Relaxed structures: C28H15N5

Hydrostatic pressure was applied to C28H15N5. The atoms and the lattice relaxed at each pressure.

C28H15N5 (P-1), relaxed in rVV10 (our DFT code) (doubtful):
{"group": "P-1", "cell": {"a": 6.7, "b": 8.263, "c": 18.097, "alpha": 98.03, "beta": 90.7, "gamma": 98.75}, "sites": [["C", "2i", 0.1241, 0.5278, 0.7309], ["C", "2i", 0.1271, 0.6042, 0.6685], ["C", "2i", 0.1478, 0.6223, 0.8041], ["C", "2i", 0.1504, 0.7734, 0.5378], ["C", "2i", 0.1518, 0.5443, 0.8688], ["C", "2i", 0.1566, 0.7815, 0.6749], ["C", "2i", 0.1587, 0.3733, 0.8664], ["C", "2i", 0.1643, 0.8623, 0.6111], ["C", "2i", 0.1684, 0.639, 0.9406], ["C", "2i", 0.1719, 0.7994, 0.8104], ["C", "2i", 0.1782, 0.8763, 0.7482], ["C", "2i", 0.1855, 0.0372, 0.6179], ["C", "2i", 0.2576, 0.9517, 0.2331], ["C", "2i", 0.262, 0.9955, 0.1626], ["C", "2i", 0.3001, 0.0287, 0.3708], ["C", "2i", 0.3002, 0.0725, 0.2981], ["C", "2i", 0.3018, 0.2139, 0.0784], ["C", "2i", 0.3033, 0.1646, 0.1515], ["C", "2i", 0.3322, 0.1513, 0.4332], ["C", "2i", 0.3336, 0.385, 0.0722], ["C", "2i", 0.3387, 0.2434, 0.2886], ["C", "2i", 0.3398, 0.2897, 0.2156], ["C", "2i", 0.3643, 0.3184, 0.4248], ["C", "2i", 0.3692, 0.5046, 0.1345], ["C", "2i", 0.3712, 0.3682, 0.3532], ["C", "2i", 0.3758, 0.4614, 0.2074], ["C", "2i", 0.413, 0.5379, 0.3428], ["C", "2i", 0.4184, 0.5819, 0.2724], ["H", "2i", 0.1054, 0.3932, 0.7244], ["H", "2i", 0.1059, 0.5291, 0.6136], ["H", "2i", 0.1888, 0.8738, 0.8653], ["H", "2i", 0.1996, 0.0109, 0.7545], ["H", "2i", 0.2165, 0.8224, 0.2404], ["H", "2i", 0.2266, 0.8985, 0.1151], ["H", "2i", 0.2421, 0.9767, 0.0176], ["H", "2i", 0.2511, 0.139, 0.9651], ["H", "2i", 0.2694, 0.8985, 0.3781], ["H", "2i", 0.3289, 0.1167, 0.4891], ["H", "2i", 0.33, 0.4216, 0.0167], ["H", "2i", 0.3816, 0.4129, 0.4739], ["H", "2i", 0.3939, 0.635, 0.1273], ["H", "2i", 0.4439, 0.6318, 0.3917], ["H", "2i", 0.4596, 0.7113, 0.2652], ["N", "2i", 0.1408, 0.699, 0.4776], ["N", "2i", 0.1744, 0.2343, 0.867], ["N", "2i", 0.1838, 0.7212, 0.9991], ["N", "2i", 0.2007, 0.1814, 0.6244], ["N", "2i", 0.2697, 0.1007, 0.0156]]}

C28H15N5 (P-1), at 1 GPa, relaxed in rVV10 (our DFT code):
{"group": "P-1", "cell": {"a": 6.497, "b": 8.098, "c": 17.869, "alpha": 97.89, "beta": 90.26, "gamma": 98.88}, "sites": [["C", "2i", 0.1086, 0.5233, 0.7312], ["C", "2i", 0.1136, 0.6006, 0.6678], ["C", "2i", 0.1335, 0.6202, 0.8049], ["C", "2i", 0.1387, 0.5401, 0.8701], ["C", "2i", 0.1445, 0.7701, 0.5355], ["C", "2i", 0.1456, 0.7813, 0.674], ["C", "2i", 0.1494, 0.3663, 0.8668], ["C", "2i", 0.1552, 0.8627, 0.6091], ["C", "2i", 0.1576, 0.636, 0.9427], ["C", "2i", 0.1592, 0.8009, 0.811], ["C", "2i", 0.1673, 0.8787, 0.7478], ["C", "2i", 0.1739, 0.0406, 0.6155], ["C", "2i", 0.2692, 0.943, 0.2326], ["C", "2i", 0.2761, 0.9901, 0.1617], ["C", "2i", 0.3123, 0.0641, 0.2989], ["C", "2i", 0.3124, 0.0166, 0.3719], ["C", "2i", 0.3153, 0.2156, 0.078], ["C", "2i", 0.318, 0.1633, 0.1516], ["C", "2i", 0.3424, 0.1397, 0.4356], ["C", "2i", 0.3445, 0.3904, 0.0727], ["C", "2i", 0.3511, 0.2392, 0.2903], ["C", "2i", 0.3532, 0.2889, 0.2169], ["C", "2i", 0.3724, 0.3109, 0.4282], ["C", "2i", 0.3803, 0.511, 0.1362], ["C", "2i", 0.3818, 0.3644, 0.3562], ["C", "2i", 0.3889, 0.4648, 0.2094], ["C", "2i", 0.4258, 0.5381, 0.3466], ["C", "2i", 0.4337, 0.5854, 0.2758], ["H", "2i", 0.0879, 0.386, 0.7251], ["H", "2i", 0.0918, 0.5236, 0.6125], ["H", "2i", 0.1764, 0.877, 0.8665], ["H", "2i", 0.1907, 0.0159, 0.7538], ["H", "2i", 0.2252, 0.8108, 0.2393], ["H", "2i", 0.2406, 0.8928, 0.1132], ["H", "2i", 0.2537, 0.975, 0.0162], ["H", "2i", 0.2604, 0.141, 0.9634], ["H", "2i", 0.282, 0.8832, 0.3785], ["H", "2i", 0.3387, 0.4295, 0.0169], ["H", "2i", 0.3395, 0.1022, 0.4918], ["H", "2i", 0.3868, 0.4052, 0.4784], ["H", "2i", 0.4036, 0.6443, 0.1294], ["H", "2i", 0.4582, 0.6323, 0.3964], ["H", "2i", 0.4793, 0.7176, 0.2693], ["N", "2i", 0.1388, 0.6907, 0.4756], ["N", "2i", 0.1705, 0.2253, 0.8661], ["N", "2i", 0.176, 0.7191, 0.0019], ["N", "2i", 0.1854, 0.1874, 0.6222], ["N", "2i", 0.2844, 0.1015, 0.0141]]}

C28H15N5 (P-1), at 1 GPa, relaxed in r2SCAN+D3(BJ) (VASP):
{"group": "P-1", "cell": {"a": 6.426, "b": 8.072, "c": 17.812, "alpha": 97.89, "beta": 90.03, "gamma": 98.74}, "sites": [["C", "2i", 0.1111, 0.5263, 0.732], ["C", "2i", 0.116, 0.6031, 0.6687], ["C", "2i", 0.1354, 0.6234, 0.8054], ["C", "2i", 0.1403, 0.5433, 0.8703], ["C", "2i", 0.1454, 0.7718, 0.537], ["C", "2i", 0.1472, 0.7834, 0.675], ["C", "2i", 0.1499, 0.3697, 0.8668], ["C", "2i", 0.1563, 0.8645, 0.6102], ["C", "2i", 0.1589, 0.6381, 0.9428], ["C", "2i", 0.1605, 0.8037, 0.8116], ["C", "2i", 0.1685, 0.881, 0.7485], ["C", "2i", 0.174, 0.0418, 0.6165], ["C", "2i", 0.2686, 0.9444, 0.2321], ["C", "2i", 0.2754, 0.9919, 0.1614], ["C", "2i", 0.3118, 0.0651, 0.2983], ["C", "2i", 0.3123, 0.0174, 0.371], ["C", "2i", 0.314, 0.2169, 0.0781], ["C", "2i", 0.3173, 0.1647, 0.1515], ["C", "2i", 0.3412, 0.1401, 0.4346], ["C", "2i", 0.343, 0.3913, 0.0728], ["C", "2i", 0.3501, 0.2398, 0.2898], ["C", "2i", 0.3522, 0.2899, 0.2166], ["C", "2i", 0.3704, 0.3109, 0.4274], ["C", "2i", 0.3791, 0.5114, 0.1362], ["C", "2i", 0.38, 0.3645, 0.3556], ["C", "2i", 0.3877, 0.4653, 0.2092], ["C", "2i", 0.4241, 0.538, 0.3461], ["C", "2i", 0.4326, 0.5855, 0.2755], ["H", "2i", 0.0909, 0.3894, 0.7262], ["H", "2i", 0.0951, 0.5266, 0.6134], ["H", "2i", 0.177, 0.8793, 0.867], ["H", "2i", 0.1913, 0.0178, 0.7541], ["H", "2i", 0.2242, 0.8126, 0.2387], ["H", "2i", 0.2393, 0.8952, 0.113], ["H", "2i", 0.2529, 0.9775, 0.0166], ["H", "2i", 0.2589, 0.1431, 0.9642], ["H", "2i", 0.2825, 0.8842, 0.3775], ["H", "2i", 0.3365, 0.4301, 0.0171], ["H", "2i", 0.3384, 0.1024, 0.4907], ["H", "2i", 0.3836, 0.4048, 0.4775], ["H", "2i", 0.4022, 0.6445, 0.1294], ["H", "2i", 0.4566, 0.6315, 0.3958], ["H", "2i", 0.4787, 0.7173, 0.269], ["N", "2i", 0.1393, 0.6913, 0.4774], ["N", "2i", 0.1696, 0.2283, 0.8655], ["N", "2i", 0.1769, 0.7197, 0.0023], ["N", "2i", 0.1848, 0.1883, 0.623], ["N", "2i", 0.2822, 0.1033, 0.0146]]}

C28H15N5 (P-1), at 1 GPa, relaxed in HSE06+D3(BJ) (our DFT code):
{"group": "P-1", "cell": {"a": 6.433, "b": 8.204, "c": 17.834, "alpha": 98.52, "beta": 91.15, "gamma": 97.65}, "sites": [["C", "2i", 0.1182, 0.5296, 0.7311], ["C", "2i", 0.1207, 0.6036, 0.6686], ["C", "2i", 0.1389, 0.7675, 0.5377], ["C", "2i", 0.1416, 0.6266, 0.8051], ["C", "2i", 0.1458, 0.5508, 0.8691], ["C", "2i", 0.1496, 0.7814, 0.6753], ["C", "2i", 0.1507, 0.3783, 0.8654], ["C", "2i", 0.1562, 0.8589, 0.6118], ["C", "2i", 0.1637, 0.6456, 0.9422], ["C", "2i", 0.1646, 0.8043, 0.8117], ["C", "2i", 0.171, 0.8788, 0.7494], ["C", "2i", 0.1787, 0.0342, 0.6185], ["C", "2i", 0.2734, 0.9558, 0.2302], ["C", "2i", 0.2788, 0.0026, 0.1605], ["C", "2i", 0.3117, 0.0272, 0.3695], ["C", "2i", 0.3123, 0.0742, 0.2975], ["C", "2i", 0.3154, 0.2239, 0.079], ["C", "2i", 0.3167, 0.1729, 0.1515], ["C", "2i", 0.3397, 0.1473, 0.4337], ["C", "2i", 0.3418, 0.3948, 0.0752], ["C", "2i", 0.3473, 0.2455, 0.2902], ["C", "2i", 0.3486, 0.295, 0.2175], ["C", "2i", 0.3685, 0.3147, 0.4276], ["C", "2i", 0.3726, 0.5126, 0.1394], ["C", "2i", 0.3761, 0.3674, 0.3566], ["C", "2i", 0.3801, 0.467, 0.2116], ["C", "2i", 0.4156, 0.5383, 0.3484], ["C", "2i", 0.4202, 0.585, 0.2789], ["H", "2i", 0.0994, 0.3954, 0.7251], ["H", "2i", 0.0995, 0.5283, 0.6131], ["H", "2i", 0.1806, 0.8787, 0.8673], ["H", "2i", 0.1921, 0.0129, 0.7553], ["H", "2i", 0.2334, 0.8261, 0.2356], ["H", "2i", 0.2459, 0.9076, 0.1115], ["H", "2i", 0.2586, 0.9902, 0.016], ["H", "2i", 0.2587, 0.1517, 0.965], ["H", "2i", 0.2837, 0.8966, 0.3751], ["H", "2i", 0.3359, 0.1103, 0.4894], ["H", "2i", 0.3378, 0.434, 0.02], ["H", "2i", 0.3822, 0.4068, 0.4781], ["H", "2i", 0.3937, 0.6431, 0.1334], ["H", "2i", 0.4463, 0.6299, 0.3988], ["H", "2i", 0.4605, 0.7147, 0.2734], ["N", "2i", 0.1254, 0.6917, 0.4777], ["N", "2i", 0.1654, 0.2395, 0.8639], ["N", "2i", 0.1794, 0.7253, 0.0014], ["N", "2i", 0.1948, 0.1771, 0.6251], ["N", "2i", 0.2911, 0.1129, 0.0144]]}

C28H15N5 (P-1), at 1 GPa, relaxed in LDA (CP2K):
{"group": "P-1", "cell": {"a": 6.259, "b": 7.974, "c": 17.643, "alpha": 97.73, "beta": 90.57, "gamma": 98.52}, "sites": [["C", "2i", 0.1275, 0.5248, 0.7326], ["C", "2i", 0.1318, 0.6033, 0.6689], ["C", "2i", 0.1507, 0.6216, 0.8063], ["C", "2i", 0.1526, 0.5408, 0.8722], ["C", "2i", 0.1542, 0.7763, 0.5367], ["C", "2i", 0.163, 0.7845, 0.6754], ["C", "2i", 0.1642, 0.3669, 0.8697], ["C", "2i", 0.1688, 0.6387, 0.9443], ["C", "2i", 0.1701, 0.8678, 0.6104], ["C", "2i", 0.1765, 0.8027, 0.8127], ["C", "2i", 0.1853, 0.8818, 0.7492], ["C", "2i", 0.1864, 0.046, 0.6179], ["C", "2i", 0.2467, 0.9477, 0.2348], ["C", "2i", 0.255, 0.9915, 0.1628], ["C", "2i", 0.2943, 0.0719, 0.3001], ["C", "2i", 0.2949, 0.0278, 0.3741], ["C", "2i", 0.301, 0.1639, 0.151], ["C", "2i", 0.3022, 0.2122, 0.0761], ["C", "2i", 0.3274, 0.1543, 0.437], ["C", "2i", 0.3322, 0.3872, 0.0689], ["C", "2i", 0.3348, 0.2465, 0.2896], ["C", "2i", 0.3368, 0.2928, 0.2153], ["C", "2i", 0.3577, 0.3253, 0.4276], ["C", "2i", 0.3652, 0.5111, 0.1316], ["C", "2i", 0.3663, 0.375, 0.3545], ["C", "2i", 0.3734, 0.4683, 0.2059], ["C", "2i", 0.4103, 0.5483, 0.3431], ["C", "2i", 0.4186, 0.5922, 0.2712], ["H", "2i", 0.1087, 0.525, 0.6126], ["H", "2i", 0.1089, 0.3851, 0.7258], ["H", "2i", 0.1933, 0.8794, 0.8691], ["H", "2i", 0.1982, 0.8145, 0.2433], ["H", "2i", 0.2088, 0.0215, 0.7555], ["H", "2i", 0.2162, 0.8911, 0.1141], ["H", "2i", 0.2464, 0.9652, 0.0169], ["H", "2i", 0.2533, 0.133, 0.9605], ["H", "2i", 0.2619, 0.8928, 0.3823], ["H", "2i", 0.3236, 0.1195, 0.4947], ["H", "2i", 0.329, 0.4238, 0.0116], ["H", "2i", 0.3715, 0.4242, 0.4774], ["H", "2i", 0.3879, 0.6459, 0.1234], ["H", "2i", 0.4419, 0.6457, 0.3931], ["H", "2i", 0.4654, 0.7257, 0.263], ["N", "2i", 0.1421, 0.6976, 0.4757], ["N", "2i", 0.1846, 0.7265, 0.0031], ["N", "2i", 0.1853, 0.224, 0.8701], ["N", "2i", 0.1956, 0.1945, 0.6256], ["N", "2i", 0.2726, 0.0948, 0.0135]]}

C28H15N5 (P-1), at 1.5 GPa, relaxed in rVV10 (our DFT code):
{"group": "P-1", "cell": {"a": 6.424, "b": 8.031, "c": 17.804, "alpha": 97.79, "beta": 90.06, "gamma": 99.0}, "sites": [["C", "2i", 0.1036, 0.5218, 0.7315], ["C", "2i", 0.1092, 0.5993, 0.6677], ["C", "2i", 0.129, 0.6199, 0.8052], ["C", "2i", 0.1346, 0.5392, 0.8706], ["C", "2i", 0.142, 0.7814, 0.6737], ["C", "2i", 0.1428, 0.7684, 0.5349], ["C", "2i", 0.1464, 0.3642, 0.8672], ["C", "2i", 0.1522, 0.8629, 0.6083], ["C", "2i", 0.1543, 0.6357, 0.9434], ["C", "2i", 0.1553, 0.8021, 0.8111], ["C", "2i", 0.1639, 0.8801, 0.7475], ["C", "2i", 0.1696, 0.042, 0.6144], ["C", "2i", 0.2727, 0.9398, 0.2323], ["C", "2i", 0.2807, 0.9885, 0.1614], ["C", "2i", 0.3161, 0.061, 0.299], ["C", "2i", 0.3164, 0.0119, 0.3721], ["C", "2i", 0.3195, 0.217, 0.078], ["C", "2i", 0.3229, 0.1633, 0.1516], ["C", "2i", 0.3454, 0.1352, 0.4361], ["C", "2i", 0.3476, 0.3935, 0.073], ["C", "2i", 0.3552, 0.2378, 0.2908], ["C", "2i", 0.3577, 0.2892, 0.2173], ["C", "2i", 0.3746, 0.3081, 0.4292], ["C", "2i", 0.3839, 0.5143, 0.1369], ["C", "2i", 0.3851, 0.3631, 0.3571], ["C", "2i", 0.3934, 0.4667, 0.2102], ["C", "2i", 0.4302, 0.5386, 0.3478], ["C", "2i", 0.4393, 0.5874, 0.2769], ["H", "2i", 0.0823, 0.3834, 0.7257], ["H", "2i", 0.0872, 0.5215, 0.6123], ["H", "2i", 0.1726, 0.8791, 0.8666], ["H", "2i", 0.1881, 0.0185, 0.7532], ["H", "2i", 0.2273, 0.8064, 0.2388], ["H", "2i", 0.245, 0.8911, 0.1126], ["H", "2i", 0.2574, 0.9751, 0.0158], ["H", "2i", 0.2632, 0.1428, 0.9631], ["H", "2i", 0.2862, 0.8772, 0.3785], ["H", "2i", 0.3405, 0.4336, 0.0172], ["H", "2i", 0.3429, 0.0964, 0.4924], ["H", "2i", 0.3876, 0.4024, 0.4797], ["H", "2i", 0.4067, 0.6489, 0.1303], ["H", "2i", 0.4632, 0.6328, 0.3979], ["H", "2i", 0.4868, 0.7208, 0.2707], ["N", "2i", 0.1389, 0.6866, 0.4753], ["N", "2i", 0.1689, 0.2222, 0.866], ["N", "2i", 0.1734, 0.7195, 0.0027], ["N", "2i", 0.1795, 0.1898, 0.621], ["N", "2i", 0.2888, 0.1027, 0.0138]]}

C28H15N5 (P-1), at 1.5 GPa, relaxed in r2SCAN+D3(BJ) (VASP):
{"group": "P-1", "cell": {"a": 6.354, "b": 8.002, "c": 17.749, "alpha": 82.18, "beta": 89.91, "gamma": 81.15}, "sites": [["C", "2i", 0.1067, 0.4754, 0.7321], ["C", "2i", 0.1122, 0.3985, 0.6685], ["C", "2i", 0.1312, 0.3768, 0.8055], ["C", "2i", 0.1364, 0.4573, 0.8707], ["C", "2i", 0.1439, 0.2304, 0.5362], ["C", "2i", 0.144, 0.2167, 0.6745], ["C", "2i", 0.147, 0.6322, 0.8671], ["C", "2i", 0.1538, 0.1357, 0.6093], ["C", "2i", 0.1558, 0.3617, 0.9434], ["C", "2i", 0.1567, 0.195, 0.8115], ["C", "2i", 0.1653, 0.1176, 0.748], ["C", "2i", 0.1703, 0.9572, 0.6152], ["C", "2i", 0.2722, 0.0589, 0.2317], ["C", "2i", 0.2803, 0.0099, 0.1611], ["C", "2i", 0.3155, 0.9382, 0.2984], ["C", "2i", 0.3159, 0.9877, 0.3711], ["C", "2i", 0.3183, 0.7814, 0.0783], ["C", "2i", 0.3224, 0.8352, 0.1516], ["C", "2i", 0.344, 0.8649, 0.4352], ["C", "2i", 0.3461, 0.6053, 0.0734], ["C", "2i", 0.3541, 0.7616, 0.2904], ["C", "2i", 0.3567, 0.7099, 0.2172], ["C", "2i", 0.3724, 0.6922, 0.4285], ["C", "2i", 0.3823, 0.4849, 0.1372], ["C", "2i", 0.3831, 0.6369, 0.3567], ["C", "2i", 0.3919, 0.5326, 0.2103], ["C", "2i", 0.4281, 0.4615, 0.3476], ["C", "2i", 0.4377, 0.4124, 0.277], ["H", "2i", 0.086, 0.6134, 0.7267], ["H", "2i", 0.0913, 0.476, 0.6132], ["H", "2i", 0.1734, 0.1183, 0.867], ["H", "2i", 0.1886, 0.9796, 0.7533], ["H", "2i", 0.2264, 0.1921, 0.238], ["H", "2i", 0.2442, 0.1065, 0.1122], ["H", "2i", 0.2567, 0.0222, 0.0162], ["H", "2i", 0.2614, 0.8547, 0.964], ["H", "2i", 0.2861, 0.1222, 0.3773], ["H", "2i", 0.3381, 0.5654, 0.0178], ["H", "2i", 0.3414, 0.9039, 0.4912], ["H", "2i", 0.3845, 0.5984, 0.479], ["H", "2i", 0.4049, 0.3506, 0.1307], ["H", "2i", 0.4613, 0.368, 0.3977], ["H", "2i", 0.4855, 0.2793, 0.2708], ["N", "2i", 0.1393, 0.3133, 0.4769], ["N", "2i", 0.1681, 0.7746, 0.8655], ["N", "2i", 0.1748, 0.2796, 0.0031], ["N", "2i", 0.1795, 0.8095, 0.6215], ["N", "2i", 0.2866, 0.8952, 0.0143]]}

C28H15N5 (P-1), at 1.5 GPa, relaxed in HSE06+D3(BJ) (our DFT code):
{"group": "P-1", "cell": {"a": 6.361, "b": 8.06, "c": 17.851, "alpha": 98.19, "beta": 91.14, "gamma": 97.86}, "sites": [["C", "2i", 0.1163, 0.5263, 0.7325], ["C", "2i", 0.1188, 0.5996, 0.6693], ["C", "2i", 0.1367, 0.7625, 0.5373], ["C", "2i", 0.1406, 0.6266, 0.8057], ["C", "2i", 0.1445, 0.551, 0.8702], ["C", "2i", 0.1484, 0.7804, 0.6747], ["C", "2i", 0.1506, 0.376, 0.8673], ["C", "2i", 0.1542, 0.8572, 0.6106], ["C", "2i", 0.1617, 0.6482, 0.9428], ["C", "2i", 0.1644, 0.8073, 0.811], ["C", "2i", 0.1709, 0.8812, 0.7481], ["C", "2i", 0.1751, 0.0353, 0.6161], ["C", "2i", 0.2713, 0.9497, 0.2303], ["C", "2i", 0.2787, 0.0004, 0.1612], ["C", "2i", 0.3118, 0.0164, 0.3694], ["C", "2i", 0.3122, 0.0674, 0.298], ["C", "2i", 0.3194, 0.1744, 0.1534], ["C", "2i", 0.32, 0.2293, 0.0814], ["C", "2i", 0.3416, 0.1361, 0.4339], ["C", "2i", 0.3462, 0.4038, 0.0786], ["C", "2i", 0.349, 0.2425, 0.2918], ["C", "2i", 0.3511, 0.2961, 0.2197], ["C", "2i", 0.3711, 0.3072, 0.429], ["C", "2i", 0.3763, 0.5213, 0.1433], ["C", "2i", 0.3786, 0.3639, 0.3587], ["C", "2i", 0.3838, 0.4718, 0.2149], ["C", "2i", 0.4196, 0.5386, 0.3515], ["C", "2i", 0.425, 0.5893, 0.2826], ["H", "2i", 0.0968, 0.5217, 0.6144], ["H", "2i", 0.0969, 0.3899, 0.7276], ["H", "2i", 0.1808, 0.8844, 0.866], ["H", "2i", 0.1929, 0.0175, 0.7528], ["H", "2i", 0.2283, 0.8175, 0.2349], ["H", "2i", 0.2445, 0.9059, 0.1117], ["H", "2i", 0.2654, 0.9933, 0.0175], ["H", "2i", 0.2663, 0.1594, 0.9673], ["H", "2i", 0.2822, 0.883, 0.3743], ["H", "2i", 0.3387, 0.0958, 0.4891], ["H", "2i", 0.3421, 0.4462, 0.0239], ["H", "2i", 0.3857, 0.3988, 0.4799], ["H", "2i", 0.3977, 0.6546, 0.1381], ["H", "2i", 0.4514, 0.6298, 0.4022], ["H", "2i", 0.4673, 0.7216, 0.2781], ["N", "2i", 0.1234, 0.6837, 0.4779], ["N", "2i", 0.1672, 0.2351, 0.8661], ["N", "2i", 0.1766, 0.7294, 0.0017], ["N", "2i", 0.1893, 0.1805, 0.622], ["N", "2i", 0.2977, 0.1187, 0.0166]]}

C28H15N5 (P-1), at 1.5 GPa, relaxed in LDA (CP2K):
{"group": "P-1", "cell": {"a": 6.193, "b": 7.877, "c": 17.63, "alpha": 97.65, "beta": 90.71, "gamma": 98.61}, "sites": [["C", "2i", 0.1195, 0.5234, 0.7329], ["C", "2i", 0.1232, 0.601, 0.6686], ["C", "2i", 0.1444, 0.6231, 0.8061], ["C", "2i", 0.1477, 0.5428, 0.8724], ["C", "2i", 0.148, 0.771, 0.5355], ["C", "2i", 0.1554, 0.7843, 0.6743], ["C", "2i", 0.16, 0.367, 0.8703], ["C", "2i", 0.1627, 0.8664, 0.6086], ["C", "2i", 0.1657, 0.6422, 0.9443], ["C", "2i", 0.1707, 0.8063, 0.8117], ["C", "2i", 0.1786, 0.0465, 0.6152], ["C", "2i", 0.1788, 0.8847, 0.7478], ["C", "2i", 0.253, 0.9407, 0.2335], ["C", "2i", 0.262, 0.9893, 0.1623], ["C", "2i", 0.3013, 0.0631, 0.2999], ["C", "2i", 0.3028, 0.0141, 0.3731], ["C", "2i", 0.3085, 0.1651, 0.1523], ["C", "2i", 0.309, 0.2179, 0.0783], ["C", "2i", 0.335, 0.139, 0.437], ["C", "2i", 0.3374, 0.3959, 0.0728], ["C", "2i", 0.3421, 0.2412, 0.2913], ["C", "2i", 0.3441, 0.2924, 0.2178], ["C", "2i", 0.3648, 0.3133, 0.4297], ["C", "2i", 0.3707, 0.5185, 0.1366], ["C", "2i", 0.3737, 0.368, 0.3574], ["C", "2i", 0.3804, 0.4712, 0.2102], ["C", "2i", 0.4189, 0.5447, 0.3478], ["C", "2i", 0.4273, 0.5934, 0.2767], ["H", "2i", 0.0987, 0.5204, 0.6126], ["H", "2i", 0.1001, 0.382, 0.7269], ["H", "2i", 0.1883, 0.8855, 0.8678], ["H", "2i", 0.2029, 0.026, 0.7532], ["H", "2i", 0.2033, 0.805, 0.2405], ["H", "2i", 0.2227, 0.8901, 0.1127], ["H", "2i", 0.2528, 0.97, 0.0173], ["H", "2i", 0.2581, 0.1416, 0.9622], ["H", "2i", 0.2696, 0.8766, 0.38], ["H", "2i", 0.3323, 0.4363, 0.0161], ["H", "2i", 0.3325, 0.1002, 0.4942], ["H", "2i", 0.3784, 0.4106, 0.4805], ["H", "2i", 0.3931, 0.6558, 0.1297], ["H", "2i", 0.4522, 0.6409, 0.3985], ["H", "2i", 0.4758, 0.7293, 0.2701], ["N", "2i", 0.138, 0.6885, 0.4752], ["N", "2i", 0.1822, 0.2226, 0.8709], ["N", "2i", 0.1832, 0.7302, 0.0034], ["N", "2i", 0.1869, 0.1967, 0.6226], ["N", "2i", 0.2801, 0.1016, 0.0148]]}

C28H15N5 (P-1), at 2 GPa, relaxed in LDA (CP2K):
{"group": "P-1", "cell": {"a": 6.136, "b": 7.847, "c": 17.521, "alpha": 97.56, "beta": 90.42, "gamma": 98.71}, "sites": [["C", "2i", 0.1134, 0.5225, 0.7327], ["C", "2i", 0.118, 0.601, 0.6682], ["C", "2i", 0.1389, 0.622, 0.8064], ["C", "2i", 0.1426, 0.5402, 0.8727], ["C", "2i", 0.1463, 0.7715, 0.5348], ["C", "2i", 0.1511, 0.7849, 0.6741], ["C", "2i", 0.1564, 0.364, 0.8698], ["C", "2i", 0.1595, 0.8677, 0.6082], ["C", "2i", 0.1613, 0.6393, 0.9451], ["C", "2i", 0.1656, 0.8059, 0.8123], ["C", "2i", 0.1742, 0.0483, 0.6149], ["C", "2i", 0.1747, 0.8852, 0.748], ["C", "2i", 0.2582, 0.9384, 0.234], ["C", "2i", 0.2678, 0.987, 0.1622], ["C", "2i", 0.3063, 0.0614, 0.3006], ["C", "2i", 0.3082, 0.0121, 0.3742], ["C", "2i", 0.313, 0.2161, 0.0775], ["C", "2i", 0.3138, 0.1634, 0.1521], ["C", "2i", 0.3389, 0.1375, 0.4384], ["C", "2i", 0.3407, 0.3947, 0.0718], ["C", "2i", 0.3469, 0.2401, 0.2918], ["C", "2i", 0.3489, 0.2913, 0.2177], ["C", "2i", 0.367, 0.3124, 0.4309], ["C", "2i", 0.3747, 0.5178, 0.1358], ["C", "2i", 0.3772, 0.3673, 0.3581], ["C", "2i", 0.385, 0.4706, 0.2098], ["C", "2i", 0.4229, 0.5446, 0.3482], ["C", "2i", 0.4327, 0.5932, 0.2765], ["H", "2i", 0.0934, 0.3806, 0.7265], ["H", "2i", 0.0934, 0.5208, 0.6118], ["H", "2i", 0.1832, 0.8846, 0.8688], ["H", "2i", 0.1996, 0.0271, 0.7537], ["H", "2i", 0.2078, 0.8023, 0.2412], ["H", "2i", 0.2287, 0.8874, 0.1125], ["H", "2i", 0.2545, 0.9672, 0.0168], ["H", "2i", 0.2593, 0.1391, 0.961], ["H", "2i", 0.2759, 0.8742, 0.3812], ["H", "2i", 0.3345, 0.4349, 0.0147], ["H", "2i", 0.3368, 0.0986, 0.4959], ["H", "2i", 0.3786, 0.4098, 0.4819], ["H", "2i", 0.3963, 0.6555, 0.1286], ["H", "2i", 0.4566, 0.6412, 0.3991], ["H", "2i", 0.4832, 0.7295, 0.2697], ["N", "2i", 0.1381, 0.6871, 0.4746], ["N", "2i", 0.18, 0.7276, 0.0045], ["N", "2i", 0.1806, 0.2191, 0.8696], ["N", "2i", 0.181, 0.1989, 0.6227], ["N", "2i", 0.2834, 0.0992, 0.0139]]}
